Relaxed structures: NaAsNCl

In NaAsNCl, every Cl atom was replaced by F, Br or I. Each began in the structure of NaAsNCl, and the atoms and the lattice relaxed within its symmetry.

NaAsNCl (R3m), unstable to distortion according to a learned potential, relaxed in PBEsol (VASP):
{"group": "R3m", "cell": {"a": 3.303, "c": 20.008}, "sites": [["As", "3a", 0, 0, 0.0237], ["Cl", "3a", 0, 0, 0.2489], ["N", "3a", 0, 0, 0.7365], ["Na", "3a", 0, 0, 0.4908]]}

NaAsNF (R3m), relaxed in PBEsol (VASP):
{"group": "R3m", "cell": {"a": 3.115, "c": 18.273}, "sites": [["As", "3a", 0, 0, 0.9843], ["F", "3a", 0, 0, 0.7604], ["N", "3a", 0, 0, 0.2633], ["Na", "3a", 0, 0, 0.4919]]}

NaAsNBr (R3m), unstable to distortion according to a learned potential, relaxed in PBEsol (VASP):
{"group": "R3m", "cell": {"a": 3.384, "c": 20.54}, "sites": [["As", "3a", 0, 0, 0.0262], ["Br", "3a", 0, 0, 0.2518], ["N", "3a", 0, 0, 0.7363], ["Na", "3a", 0, 0, 0.4856]]}

NaAsNI (R3m), unstable to distortion according to a learned potential, relaxed in PBEsol (VASP):
{"group": "R3m", "cell": {"a": 3.521, "c": 21.242}, "sites": [["As", "3a", 0, 0, 0.9704], ["I", "3a", 0, 0, 0.7434], ["N", "3a", 0, 0, 0.264], ["Na", "3a", 0, 0, 0.5221]]}

NaAsNBr (R3m), held on the lattice of NaAsNCl, relaxed in r2SCAN (VASP):
{"group": "R3m", "cell": {"a": 3.308, "c": 20.219}, "sites": [["As", "3a", 0, 0, 0.0267], ["Br", "3a", 0, 0, 0.249], ["N", "3a", 0, 0, 0.7387], ["Na", "3a", 0, 0, 0.4856]]}

NaAsNBr (R3m), held on the lattice of NaAsNCl, relaxed in PBEsol (VASP):
{"group": "R3m", "cell": {"a": 3.303, "c": 20.008}, "sites": [["As", "3a", 0, 0, 0.0258], ["Br", "3a", 0, 0, 0.251], ["N", "3a", 0, 0, 0.7381], ["Na", "3a", 0, 0, 0.4851]]}
